Crystal record: SnPbSi4CGe5 (R3)

SnPbSi4CGe5 was built from Sn2Si4CGe5 (R3; itself made from SiGe by substitution) by replacing 50% of the Sn by Pb in an ordered pattern.

Method
Structure relaxed by r2SCAN in the program VASP. Also run on that structure: the hybrid HSE06 (VASP). Relaxed separately: PBEsol (GPAW) and the machine-learned potential PET-OMat-S.

Computing times, on virtual CPUs of a shared Intel Xeon server
Method | k-points | One run
r2SCAN (VASP) | 6×6×6 | not given
r2SCAN (GPAW) | 6×6×6 | 6 min on 8 CPUs
PBEsol (GPAW) | 6×6×6 | 2.2 min on 6 CPUs
HSE06 (VASP) | 6×6×6 | not given
PET-OMat-S | n/a | under 1 s on 1 CPU
One run is the wall time to compute the 12-atom cell from scratch, at fixed geometry with those k-points, plus any analysis of its bands, orbitals and charges, which differs between methods. HSE06 (VASP) takes its exact exchange from every second k-point along each axis.

The formation energy's elemental references include diamond-cubic C. HSE06 tends to make a metal's bands too wide and its moments too large, so a GGA is often nearer to measurement. The density of states is a broadened average over interpolated bands, and can be 20% or more from the value at the Fermi level itself.

Structure
The crystal is trigonal (R3). Its primitive cell in POSCAR format:
SnPbSi4CGe5
1.0
3.3687 1.9449 6.5325
-3.3687 1.9449 6.5325
0 -3.8899 6.5325
C Si Ge Pb Sn
1 4 5 1 1
Direct
0.1783 0.1783 0.1783
0.9239 0.1952 0.4956
0.4956 0.9239 0.1952
0.7004 0.7004 0.7004
0.1952 0.4956 0.9239
0.5139 0.5139 0.5139
0.9749 0.3308 0.6715
0.6715 0.9749 0.3308
0.8256 0.8256 0.8256
0.3308 0.6715 0.9749
0.3811 0.3811 0.3811
0.0588 0.0588 0.0588

Properties
Property | Method and value
Formation energy (eV/atom) | r2SCAN gives 0.300, PBEsol gives 0.288, PET-OMat-S gives 0.295
Volume per atom (Å³) | r2SCAN gives 21.40, PBEsol gives 21.27, PET-OMat-S gives 21.99
Bulk modulus (GPa) | PET-OMat-S gives 65
Density of states within 0.4 eV of E_F (states/eV per atom) | r2SCAN gives 0.15, HSE06 gives 0.08, PBEsol gives 0.22

It has no band gap in r2SCAN. It has none in HSE06 either.

Stability
At 0 K, PET-OMat-S finds no imaginary vibration at the zone centre. In r2SCAN it is unstable against its elements.